Relaxed structures: W3VS7Se

One point defect at a time was put into W3VS7Se: S vacancy (site 6 of 7); W vacancy (site 3 of 3). The perfect cell has 36 atoms. Its lattice was held, and the atoms relaxed.

W3VS7Se (P3m1), spin-polarized, relaxed in r2SCAN+D3(BJ):
{"group": "P3m1", "cell": {"a": 3.185, "c": 24.737}, "sites": [["S", "1b", "1/3", "2/3", 0.0633], ["S", "1b", "1/3", "2/3", 0.1889], ["S", "1b", "1/3", "2/3", 0.5629], ["S", "1b", "1/3", "2/3", 0.682], ["S", "1c", "2/3", "1/3", 0.3131], ["S", "1c", "2/3", "1/3", 0.4387], ["S", "1c", "2/3", "1/3", 0.9402], ["Se", "1c", "2/3", "1/3", 0.8086], ["V", "1c", "2/3", "1/3", 0.6224], ["W", "1b", "1/3", "2/3", 0.3759], ["W", "1b", "1/3", "2/3", 0.878], ["W", "1c", "2/3", "1/3", 0.1261]]}

W3VS7Se (P3m1), spin-polarized, relaxed in rVV10:
{"group": "P3m1", "cell": {"a": 3.232, "c": 24.847}, "sites": [["S", "1b", "1/3", "2/3", 0.3178], ["S", "1b", "1/3", "2/3", 0.4376], ["S", "1b", "1/3", "2/3", 0.8103], ["S", "1b", "1/3", "2/3", 0.9373], ["S", "1c", "2/3", "1/3", 0.0593], ["S", "1c", "2/3", "1/3", 0.5602], ["S", "1c", "2/3", "1/3", 0.6872], ["Se", "1c", "2/3", "1/3", 0.1927], ["V", "1c", "2/3", "1/3", 0.3778], ["W", "1b", "1/3", "2/3", 0.1222], ["W", "1b", "1/3", "2/3", 0.6237], ["W", "1c", "2/3", "1/3", 0.8738]]}

A neutral S vacancy (site 6 of 7) in W3VS7Se (P3m1), 36-atom cell, spin-polarized, relaxed in r2SCAN+D3(BJ):
{"group": "P31m", "cell": {"a": 5.516, "c": 24.737}, "sites": [["S", "1a", 0, 0, 0.5614], ["S", "1a", 0, 0, 0.6871], ["S", "2b", "1/3", "2/3", 0.0598], ["S", "2b", "1/3", "2/3", 0.5614], ["S", "2b", "1/3", "2/3", 0.6871], ["S", "3c", 0, 0.6666, 0.3181], ["S", "3c", 0, 0.6666, 0.8113], ["S", "3c", 0, 0.6666, 0.4372], ["S", "3c", 0, 0.6669, 0.937], ["Se", "1a", 0, 0, 0.1913], ["Se", "2b", "1/3", "2/3", 0.1901], ["V", "1a", 0, 0, 0.3778], ["V", "2b", "1/3", "2/3", 0.3777], ["W", "1a", 0, 0, 0.8741], ["W", "2b", "1/3", "2/3", 0.8741], ["W", "3c", 0, 0.6667, 0.6243], ["W", "3c", 0, 0.6752, 0.1215]]}

A neutral S vacancy (site 6 of 7) in W3VS7Se (P3m1), 36-atom cell, spin-polarized, relaxed in rVV10:
{"group": "P31m", "cell": {"a": 5.598, "c": 24.847}, "sites": [["S", "1a", 0, 0, 0.3125], ["S", "1a", 0, 0, 0.4395], ["S", "2b", "1/3", "2/3", 0.3125], ["S", "2b", "1/3", "2/3", 0.4395], ["S", "2b", "1/3", "2/3", 0.9409], ["S", "3c", 0, 0.3332, 0.0622], ["S", "3c", 0, 0.3333, 0.1892], ["S", "3c", 0, 0.3334, 0.6822], ["S", "3c", 0, 0.3334, 0.5624], ["Se", "1a", 0, 0, 0.8075], ["Se", "2b", "1/3", "2/3", 0.809], ["V", "1a", 0, 0, 0.6222], ["V", "2b", "1/3", "2/3", 0.6223], ["W", "1a", 0, 0, 0.1258], ["W", "2b", "1/3", "2/3", 0.1257], ["W", "3c", 0, 0.3243, 0.8787], ["W", "3c", 0, 0.3333, 0.376]]}

A neutral W vacancy (site 3 of 3) in W3VS7Se (P3m1), 36-atom cell, spin-polarized, relaxed in r2SCAN+D3(BJ):
{"group": "P31m", "cell": {"a": 5.516, "c": 24.737}, "sites": [["S", "1a", 0, 0, 0.3185], ["S", "1a", 0, 0, 0.4378], ["S", "1a", 0, 0, 0.812], ["S", "1a", 0, 0, 0.9376], ["S", "2b", "1/3", "2/3", 0.3187], ["S", "2b", "1/3", "2/3", 0.4379], ["S", "2b", "1/3", "2/3", 0.812], ["S", "2b", "1/3", "2/3", 0.9377], ["S", "3c", 0, 0.3333, 0.562], ["S", "3c", 0, 0.3333, 0.6876], ["S", "3c", 0, 0.3358, 0.0592], ["Se", "3c", 0, 0.3342, 0.1886], ["V", "3c", 0, 0.3335, 0.3783], ["W", "1a", 0, 0, 0.6248], ["W", "2b", "1/3", "2/3", 0.1165], ["W", "2b", "1/3", "2/3", 0.6248], ["W", "3c", 0, 0.3336, 0.8749]]}

A neutral W vacancy (site 3 of 3) in W3VS7Se (P3m1), 36-atom cell, spin-polarized, relaxed in rVV10:
{"group": "P31m", "cell": {"a": 5.598, "c": 24.847}, "sites": [["S", "1a", 0, 0, 0.0621], ["S", "1a", 0, 0, 0.189], ["S", "1a", 0, 0, 0.5618], ["S", "1a", 0, 0, 0.6817], ["S", "2b", "1/3", "2/3", 0.0619], ["S", "2b", "1/3", "2/3", 0.189], ["S", "2b", "1/3", "2/3", 0.5616], ["S", "2b", "1/3", "2/3", 0.6815], ["S", "3c", 0, 0.6659, 0.9409], ["S", "3c", 0, 0.6667, 0.312], ["S", "3c", 0, 0.6667, 0.439], ["Se", "3c", 0, 0.6664, 0.8098], ["V", "3c", 0, 0.6664, 0.6216], ["W", "1a", 0, 0, 0.3755], ["W", "2b", "1/3", "2/3", 0.3755], ["W", "2b", "1/3", "2/3", 0.8834], ["W", "3c", 0, 0.6664, 0.1255]]}
